Relaxed structures from a DFT study of Hf on Al's site in AlAs (F-43m)

They can include metastable forms and reference structures, such as a clean host or a free molecule. Learned potentials proposed many of the starting structures, and made any amorphous part.

A periodic cell (Al26As27Hf, net moment 1 μB), relaxed in DD-RSH-CAM:
54
Lattice="-8.5181 0 8.5181 0 8.5181 8.5181 -8.5181 8.5181 0" pbc="T T T"
Al -2.864 2.861 0.018
Al -2.838 5.679 2.842
Al -0.015 2.864 2.869
Al -5.639 8.508 2.873
As -4.259 4.259 4.258
As -7.102 7.097 4.252
As -9.939 9.935 4.256
Al -8.506 2.863 5.651
Al -11.352 5.685 5.676
Al -5.678 5.679 5.674
Al -8.517 8.516 5.674
Al -2.871 8.508 5.65
Al -11.356 11.35 5.674
Al -5.681 11.359 5.686
Al -8.519 14.174 5.675
As -7.098 4.268 7.096
As -9.936 7.105 7.097
As -4.26 7.095 7.101
As -12.775 9.936 7.089
As -7.096 9.934 7.097
As -9.934 12.768 7.096
Hf -8.506 0.053 8.524
Al -5.649 2.861 8.5
Al -8.518 5.683 8.517
Al -11.358 8.517 8.516
Al -5.676 8.515 8.52
Al -8.518 11.347 8.517
Al -11.375 14.156 8.511
Al -5.657 14.155 8.524
As -9.936 4.269 9.939
As -12.774 7.095 9.934
As -7.1 7.103 9.937
As -9.935 9.933 9.939
As -4.261 9.938 9.943
As -12.789 12.779 9.947
As -7.101 12.767 9.937
As -15.514 10.038 10.042
As -10.007 15.548 9.973
Al -5.682 5.687 11.361
Al -8.516 8.514 11.362
Al -5.679 11.349 11.361
Al -11.351 11.358 11.35
Al -8.517 14.177 11.356
Al -11.367 17.026 11.367
As -9.934 7.096 12.782
As -7.097 9.938 12.78
As -12.773 9.958 12.779
As -15.611 12.783 12.779
As -9.94 12.786 12.773
As -12.775 15.625 12.777
Al -14.188 17.024 14.185
As -10.033 10.032 15.522
As -12.762 12.777 15.608
As -15.549 15.541 15.576

A periodic cell (Al26As27Hf, charge -1, net moment 2 μB), relaxed in DD-RSH-CAM:
54
Lattice="-8.5181 0 8.5181 0 8.5181 8.5181 -8.5181 8.5181 0" pbc="T T T"
Al -2.866 2.865 0.014
Al -2.847 5.686 2.844
Al -5.691 8.516 2.856
Al -8.524 11.37 2.874
As -4.263 4.26 4.266
As -7.112 7.095 4.263
As -9.943 9.931 4.262
Al -8.503 2.864 5.661
Al -5.673 5.693 5.688
Al -8.521 8.515 5.684
Al -2.871 8.513 5.661
Al -11.36 11.344 5.683
Al -8.523 14.148 5.675
As -7.09 4.275 7.097
As -9.944 7.101 7.105
As -4.246 7.097 7.119
As -12.788 9.939 7.099
As -7.091 9.938 7.099
As -9.945 12.763 7.109
Hf -8.488 0.072 8.421
Al -8.515 5.681 8.522
Al -11.369 8.518 8.521
Al -5.672 8.516 8.527
Al -8.518 11.348 8.525
Al -14.189 11.368 8.526
Al -5.679 14.152 8.526
Al -11.34 14.186 8.553
As -9.938 4.274 9.949
As -12.794 7.099 9.935
As -7.097 7.104 9.946
As -9.947 9.939 9.947
As -4.24 9.926 9.947
As -12.782 12.781 9.934
As -15.556 10.035 10.022
As -7.106 12.764 9.952
As -9.918 15.571 9.951
Al -11.323 16.995 11.342
Al -8.517 8.52 11.367
Al -5.669 11.34 11.356
Al -11.364 11.364 11.363
Al -14.184 14.201 11.359
Al -8.539 14.176 11.368
As -9.933 7.095 12.786
As -12.789 9.94 12.768
As -7.091 9.941 12.781
As -15.609 12.787 12.767
As -9.942 12.776 12.789
As -12.765 15.638 12.77
Al -14.196 11.363 14.196
Al -11.357 14.198 14.194
Al -14.189 17.017 14.192
As -10.061 10.071 15.499
As -15.542 15.505 15.54
As -12.771 12.786 15.614

A periodic cell (Al26As27Hf, charge -3, net moment 2 μB), relaxed in DD-RSH-CAM:
54
Lattice="-8.5181 0 8.5181 0 8.5181 8.5181 -8.5181 8.5181 0" pbc="T T T"
Al -6.259 7.885 2.265
Al -0.071 2.819 2.828
Al -5.675 2.851 2.841
As -4.238 4.264 4.28
As -9.965 9.91 4.265
As -7.143 7.025 4.362
Al -5.643 5.688 5.726
Al -8.519 8.516 5.7
Al -11.334 11.343 5.702
As -7.105 4.266 7.076
As -9.946 7.089 7.092
As -4.197 7.132 7.104
As -12.77 9.911 7.071
As -7.087 9.952 7.101
As -9.921 12.802 7.114
Al -5.698 2.812 8.447
Al -8.52 5.671 8.516
Al -11.338 8.516 8.519
Al -5.663 8.514 8.517
Al -8.496 11.374 8.54
Al -11.323 14.227 8.57
Hf -16.624 8.815 8.928
As -9.96 4.267 9.933
As -12.678 7.027 9.898
As -7.096 7.093 9.94
As -4.247 9.945 9.948
As -9.934 9.952 9.949
As -12.758 12.757 9.887
As -9.909 15.643 9.943
As -7.081 12.815 9.954
As -15.136 10.325 10.426
Al -14.216 14.115 11.338
Al -11.359 16.98 11.345
Al -11.31 5.689 11.393
Al -8.519 8.514 11.374
Al -11.452 11.277 11.418
Al -8.552 14.215 11.365
As -12.878 9.755 12.677
As -9.93 7.131 12.84
As -7.086 9.946 12.788
As -9.974 12.735 12.755
As -15.663 12.759 12.8
As -12.796 15.571 12.755
Al -14.134 11.277 14.104
Al -11.345 8.671 14.207
Al -8.567 11.336 14.21
Al -11.368 14.146 14.186
Al -16.981 14.229 14.233
Al -14.206 16.981 14.191
As -12.798 12.736 15.583
As -15.606 15.645 15.642
As -9.858 9.921 15.693
Al -11.341 11.336 16.987
Al -14.188 14.216 17.003

A periodic cell (Al26As27Hf, charge -2, net moment 3 μB), relaxed in DD-RSH-CAM:
54
Lattice="-8.5181 0 8.5181 0 8.5181 8.5181 -8.5181 8.5181 0" pbc="T T T"
Al -2.857 2.878 0.026
Al -5.668 2.837 2.85
Al -8.51 5.677 2.861
Al -11.337 8.499 2.861
As -4.245 4.276 4.271
As -7.09 7.111 4.269
As -9.928 9.946 4.272
Al -8.486 2.871 5.664
Al -11.349 5.671 5.689
Al -5.673 5.695 5.702
Al -14.182 8.496 5.701
Al -8.502 8.525 5.692
Al -2.835 8.485 5.676
Al -11.341 11.359 5.697
As -7.074 4.264 7.115
As -9.926 7.103 7.111
As -4.245 7.1 7.124
As -12.769 9.946 7.107
As -7.076 9.957 7.104
As -9.923 12.791 7.109
Al -14.188 5.685 8.519
Al -8.502 5.677 8.534
Al -11.347 8.525 8.53
Al -5.664 8.526 8.53
Al -8.504 11.368 8.53
Al -11.323 14.204 8.546
Al -14.183 11.347 8.556
As -12.773 7.113 9.943
As -12.77 12.787 9.936
As -9.922 4.265 9.963
As -7.08 7.107 9.953
As -4.239 9.943 9.96
As -15.579 9.972 9.978
As -9.933 9.958 9.955
As -7.086 12.793 9.951
As -9.959 15.558 10.016
Al -11.338 5.698 11.359
Al -14.206 8.529 11.353
Al -8.504 8.527 11.366
Al -17.001 11.344 11.371
Al -11.364 11.368 11.38
Al -14.178 14.188 11.37
As -9.911 7.101 12.782
As -12.775 9.925 12.777
As -7.076 9.94 12.794
As -15.613 12.786 12.774
As -9.926 12.787 12.788
As -12.767 15.633 12.788
Al -14.175 11.368 14.186
Al -17.009 14.203 14.219
As -10.103 10.122 15.451
As -12.773 12.791 15.629
As -15.561 15.563 15.591
Hf -8.635 8.589 16.935

A periodic cell (Al26As27Hf, charge +1), relaxed in HSE06:
54
Lattice="-8.5181 0 8.5181 0 8.5181 8.5181 -8.5181 8.5181 0" pbc="T T T"
Al -2.857 2.86 0.028
Al -5.631 5.637 0.021
Al -2.849 5.675 2.849
Al -2.88 0.05 2.878
Al -0.029 2.864 2.859
Al -8.499 5.637 2.886
Al -5.651 8.516 2.866
As -4.259 4.251 4.26
As -7.095 7.108 4.259
As -9.93 9.942 4.273
Al -5.64 0.051 5.639
Al -0.023 5.637 5.63
Al -8.491 2.859 5.662
Al -11.35 5.688 5.685
Al -5.671 5.677 5.668
Al -8.517 8.51 5.687
Al -2.862 8.516 5.656
Al -5.688 11.349 5.688
Al -11.351 11.361 5.682
As -7.095 4.279 7.091
As -9.934 7.099 7.102
As -4.264 7.107 7.091
As -12.759 9.943 7.103
As -7.101 9.934 7.1
As -9.928 12.78 7.105
Al -5.658 2.864 8.483
Al -2.887 5.637 8.49
Al -8.518 5.681 8.519
Al -11.348 8.51 8.519
Al -5.687 8.511 8.517
Al -8.518 11.343 8.518
Hf -8.505 16.95 8.528
As -9.943 4.278 9.942
As -12.774 7.106 9.942
As -7.101 7.099 9.934
As -9.935 9.933 9.936
As -4.276 9.945 9.932
As -12.79 12.766 9.946
As -7.107 12.782 9.929
As -15.575 10.007 9.974
As -10.046 15.538 10.036
Al -5.684 5.687 11.35
Al -8.518 8.51 11.349
Al -11.347 11.35 11.347
Al -5.683 11.364 11.353
As -9.943 7.107 12.773
As -7.104 9.944 12.76
As -12.774 9.964 12.778
As -15.604 12.767 12.763
As -9.95 12.765 12.792
As -12.778 15.621 12.777
As -15.514 15.538 15.51
As -9.967 9.992 15.588
As -12.761 12.765 15.603

A periodic cell (Al26As27Hf, charge +1), relaxed in DD-RSH-CAM:
54
Lattice="-8.5181 0 8.5181 0 8.5181 8.5181 -8.5181 8.5181 0" pbc="T T T"
Al -2.854 2.857 0.028
Al -5.632 5.638 0.02
Al -2.848 5.676 2.849
Al -2.875 0.048 2.872
Al -0.029 2.861 2.856
Al -8.5 5.639 2.884
Al -5.651 8.515 2.865
As -4.259 4.251 4.26
As -7.096 7.108 4.259
As -9.932 9.942 4.272
Al -5.645 0.049 5.644
Al -0.022 5.639 5.631
Al -8.491 2.856 5.665
Al -11.353 5.686 5.682
Al -5.671 5.678 5.668
Al -8.518 8.51 5.688
Al -2.861 8.515 5.657
Al -11.349 11.362 5.684
Al -5.686 11.351 5.686
As -7.095 4.28 7.091
As -9.936 7.097 7.1
As -4.264 7.108 7.092
As -12.759 9.942 7.102
As -7.098 9.935 7.098
As -9.927 12.782 7.107
Al -5.66 2.861 8.483
Al -2.886 5.639 8.491
Al -8.518 5.681 8.519
Al -11.348 8.51 8.518
Al -5.687 8.511 8.518
Al -8.518 11.342 8.518
Hf -8.504 16.954 8.528
As -9.943 4.278 9.942
As -12.774 7.107 9.941
As -7.099 7.097 9.936
As -9.937 9.935 9.938
As -4.276 9.945 9.932
As -12.792 12.766 9.943
As -7.109 12.784 9.928
As -15.575 10.004 9.974
As -10.039 15.54 10.029
Al -8.517 8.51 11.349
Al -11.349 11.352 11.349
Al -5.681 5.686 11.352
Al -5.685 11.364 11.352
As -9.942 7.107 12.773
As -7.104 9.944 12.76
As -12.774 9.962 12.779
As -15.608 12.766 12.762
As -9.946 12.764 12.793
As -12.777 15.627 12.777
As -15.521 15.539 15.517
As -9.968 9.989 15.589
As -12.76 12.764 15.607
